Relaxed structures: Zn4InGaO7

A uniaxial stress strained Zn4InGaO7 along [1-100]. Positive strain is tensile. The atoms and the rest of the lattice relaxed, so that the only stress is the imposed one.

Zn4InGaO7 (P63/mmc), +1% uniaxial strain along [1-100], relaxed in r2SCAN:
{"group": "Cmcm", "cell": {"a": 3.264, "b": 5.736, "c": 32.755}, "sites": [["Ga", "4c", 0, 0.3344, 0.25], ["In", "4a", 0, 0, 0], ["O", "4c", 0, 0.003, 0.25], ["O", "8f", 0, 0.0028, 0.1114], ["O", "8f", 0, 0.3326, 0.0331], ["O", "8f", 0, 0.3329, 0.19], ["Zn", "8f", 0, 0.002, 0.1714], ["Zn", "8f", 0, 0.3339, 0.0928]]}

Zn4InGaO7 (P63/mmc), +1% uniaxial strain along [1-100], relaxed in PBEsol:
{"group": "Cmcm", "cell": {"a": 3.265, "b": 5.737, "c": 32.742}, "sites": [["Ga", "4c", 0, 0.3339, 0.25], ["In", "4a", 0, 0, 0], ["O", "4c", 0, 0.0025, 0.25], ["O", "8f", 0, 0.0025, 0.1113], ["O", "8f", 0, 0.3323, 0.1898], ["O", "8f", 0, 0.3325, 0.0331], ["Zn", "8f", 0, 0.0014, 0.1713], ["Zn", "8f", 0, 0.3336, 0.0928]]}

Zn4InGaO7 (P63/mmc), +2% uniaxial strain along [1-100], relaxed in r2SCAN:
{"group": "Cmcm", "cell": {"a": 3.25, "b": 5.793, "c": 32.67}, "sites": [["Ga", "4c", 0, 0.3355, 0.25], ["In", "4a", 0, 0, 0], ["O", "4c", 0, 0.0059, 0.25], ["O", "8f", 0, 0.0055, 0.1114], ["O", "8f", 0, 0.332, 0.033], ["O", "8f", 0, 0.3325, 0.1899], ["Zn", "8f", 0, 0.0039, 0.1715], ["Zn", "8f", 0, 0.3345, 0.0929]]}

Zn4InGaO7 (P63/mmc), +2% uniaxial strain along [1-100], relaxed in PBEsol:
{"group": "Cmcm", "cell": {"a": 3.251, "b": 5.794, "c": 32.656}, "sites": [["Ga", "4c", 0, 0.3344, 0.25], ["In", "4a", 0, 0, 0], ["O", "4c", 0, 0.0049, 0.25], ["O", "8f", 0, 0.005, 0.1113], ["O", "8f", 0, 0.3314, 0.1897], ["O", "8f", 0, 0.3318, 0.0331], ["Zn", "8f", 0, 0.0027, 0.1714], ["Zn", "8f", 0, 0.334, 0.0929]]}

Zn4InGaO7 (P63/mmc), +3% uniaxial strain along [1-100], relaxed in r2SCAN:
{"group": "Cmcm", "cell": {"a": 3.237, "b": 5.85, "c": 32.579}, "sites": [["Ga", "4c", 0, 0.3373, 0.25], ["In", "4a", 0, 0, 0], ["O", "4c", 0, 0.0093, 0.25], ["O", "8f", 0, 0.0086, 0.1113], ["O", "8f", 0, 0.3316, 0.033], ["O", "8f", 0, 0.333, 0.1899], ["Zn", "8f", 0, 0.0065, 0.1717], ["Zn", "8f", 0, 0.3357, 0.093]]}

Zn4InGaO7 (P63/mmc), +3% uniaxial strain along [1-100], relaxed in PBEsol:
{"group": "Cmcm", "cell": {"a": 3.237, "b": 5.851, "c": 32.566}, "sites": [["Ga", "4c", 0, 0.3364, 0.25], ["In", "4a", 0, 0, 0], ["O", "4c", 0, 0.0085, 0.25], ["O", "8f", 0, 0.0082, 0.1112], ["O", "8f", 0, 0.3314, 0.0331], ["O", "8f", 0, 0.332, 0.1897], ["Zn", "8f", 0, 0.0055, 0.1716], ["Zn", "8f", 0, 0.3354, 0.093]]}

Zn4InGaO7 (P63/mmc), +3% uniaxial strain along [1-100], other dimensions held, relaxed in r2SCAN:
{"group": "Cmcm", "cell": {"a": 3.279, "b": 5.85, "c": 32.835}, "sites": [["Ga", "4c", 0, 0.337, 0.25], ["In", "4a", 0, 0, 0], ["O", "4c", 0, 0.0073, 0.25], ["O", "8f", 0, 0.0064, 0.1114], ["O", "8f", 0, 0.3325, 0.0329], ["O", "8f", 0, 0.3338, 0.19], ["Zn", "8f", 0, 0.0052, 0.1717], ["Zn", "8f", 0, 0.3356, 0.0929]]}

Zn4InGaO7 (P63/mmc), +3% uniaxial strain along [1-100], other dimensions held, relaxed in PBEsol:
{"group": "Cmcm", "cell": {"a": 3.28, "b": 5.851, "c": 32.822}, "sites": [["Ga", "4c", 0, 0.3367, 0.25], ["In", "4a", 0, 0, 0], ["O", "4c", 0, 0.007, 0.25], ["O", "8f", 0, 0.0064, 0.1114], ["O", "8f", 0, 0.3323, 0.0329], ["O", "8f", 0, 0.3334, 0.1898], ["Zn", "8f", 0, 0.0047, 0.1716], ["Zn", "8f", 0, 0.3356, 0.0929]]}
